Relaxed structures: RuCoCu2Al2

In RuCoCu2Al2, every Co atom was replaced by Ir or Pt. Each began in the structure of RuCoCu2Al2, and the atoms and the lattice relaxed within its symmetry.

RuCoCu2Al2 (Fmm2), spin-polarized, unstable to distortion according to a learned potential, relaxed in PBEsol:
{"group": "Fmm2", "cell": {"a": 4.59, "b": 8.924, "c": 7.495}, "sites": [["Al", "8c", 0, 0.1392, 0.9956], ["Co", "4a", 0, 0, 0.6666], ["Cu", "8b", 0.25, 0.25, 0.2449], ["Ru", "4a", 0, 0, 0.3524]]}

RuCoCu2Al2 (Fmm2), spin-polarized, unstable to distortion according to a learned potential, relaxed in r2SCAN+rVV10:
{"group": "Fmm2", "cell": {"a": 4.648, "b": 8.684, "c": 7.717}, "sites": [["Al", "8c", 0, 0.1471, 0.9892], ["Co", "4a", 0, 0, 0.6765], ["Cu", "8b", 0.25, 0.25, 0.2384], ["Ru", "4a", 0, 0, 0.3683]]}

RuCoCu2Al2 (Fmm2), spin-polarized, unstable to distortion according to a learned potential, relaxed in HSE06:
{"group": "Fmm2", "cell": {"a": 4.699, "b": 8.677, "c": 7.904}, "sites": [["Al", "8c", 0, 0.1496, 0.9854], ["Co", "4a", 0, 0, 0.6837], ["Cu", "8b", 0.25, 0.25, 0.2351], ["Ru", "4a", 0, 0, 0.3751]]}

RuIrCu2Al2 (Fmm2), relaxed in PBEsol:
{"group": "Fmm2", "cell": {"a": 4.633, "b": 9.121, "c": 7.586}, "sites": [["Al", "8c", 0, 0.1389, 0.999], ["Cu", "8b", 0.25, 0.25, 0.2493], ["Ir", "4a", 0, 0, 0.6645], ["Ru", "4a", 0, 0, 0.3388]]}

RuIrCu2Al2 (Fmm2), relaxed in r2SCAN+rVV10:
{"group": "Fmm2", "cell": {"a": 4.641, "b": 9.114, "c": 7.584}, "sites": [["Al", "8c", 0, 0.1389, 0.9989], ["Cu", "8b", 0.25, 0.25, 0.2492], ["Ir", "4a", 0, 0, 0.6646], ["Ru", "4a", 0, 0, 0.3393]]}

RuIrCu2Al2 (Fmm2), relaxed in HSE06:
{"group": "Fmm2", "cell": {"a": 4.686, "b": 9.286, "c": 7.457}, "sites": [["Al", "8c", 0, 0.1339, 0.999], ["Cu", "8b", 0.25, 0.25, 0.2493], ["Ir", "4a", 0, 0, 0.6666], ["Ru", "4a", 0, 0, 0.3368]]}

RuPtCu2Al2 (Fmm2), unstable to distortion according to a learned potential, relaxed in PBEsol:
{"group": "Fmm2", "cell": {"a": 4.799, "b": 9.358, "c": 7.354}, "sites": [["Al", "8c", 0, 0.1354, 0.0011], ["Cu", "8b", 0.25, 0.25, 0.2542], ["Pt", "4a", 0, 0, 0.6718], ["Ru", "4a", 0, 0, 0.3175]]}

RuPtCu2Al2 (Fmm2), unstable to distortion according to a learned potential, relaxed in r2SCAN+rVV10:
{"group": "Fmm2", "cell": {"a": 4.804, "b": 9.374, "c": 7.345}, "sites": [["Al", "8c", 0, 0.1349, 0.001], ["Cu", "8b", 0.25, 0.25, 0.2541], ["Pt", "4a", 0, 0, 0.6722], ["Ru", "4a", 0, 0, 0.3177]]}

RuPtCu2Al2 (Fmm2), unstable to distortion according to a learned potential, relaxed in HSE06:
{"group": "Fmm2", "cell": {"a": 4.902, "b": 9.557, "c": 7.208}, "sites": [["Al", "8c", 0, 0.1305, 0.0014], ["Cu", "8b", 0.25, 0.25, 0.2549], ["Pt", "4a", 0, 0, 0.6765], ["Ru", "4a", 0, 0, 0.311]]}

RuPtCu2Al2 (Fmm2), held on the lattice of RuCoCu2Al2, relaxed in r2SCAN:
{"group": "Fmm2", "cell": {"a": 4.661, "b": 8.703, "c": 7.744}, "sites": [["Al", "8c", 0, 0.1466, 0.9991], ["Cu", "8b", 0.25, 0.25, 0.2504], ["Pt", "4a", 0, 0, 0.6626], ["Ru", "4a", 0, 0, 0.3384]]}

RuPtCu2Al2 (Fmm2), held on the lattice of RuCoCu2Al2, relaxed in PBEsol:
{"group": "Fmm2", "cell": {"a": 4.59, "b": 8.924, "c": 7.495}, "sites": [["Al", "8c", 0, 0.1412, 0.0009], ["Cu", "8b", 0.25, 0.25, 0.2529], ["Pt", "4a", 0, 0, 0.6643], ["Ru", "4a", 0, 0, 0.3281]]}

RuPtCu2Al2 (Fmm2), held on the lattice of RuCoCu2Al2, relaxed in r2SCAN+rVV10:
{"group": "Fmm2", "cell": {"a": 4.649, "b": 8.672, "c": 7.727}, "sites": [["Al", "8c", 0, 0.1468, 0.9989], ["Cu", "8b", 0.25, 0.25, 0.2501], ["Pt", "4a", 0, 0, 0.663], ["Ru", "4a", 0, 0, 0.339]]}

RuPtCu2Al2 (Fmm2), held on the lattice of RuCoCu2Al2, relaxed in HSE06:
{"group": "Fmm2", "cell": {"a": 4.697, "b": 8.682, "c": 7.886}, "sites": [["Al", "8c", 0, 0.1476, 0.9953], ["Cu", "8b", 0.25, 0.25, 0.2464], ["Pt", "4a", 0, 0, 0.6671], ["Ru", "4a", 0, 0, 0.3496]]}
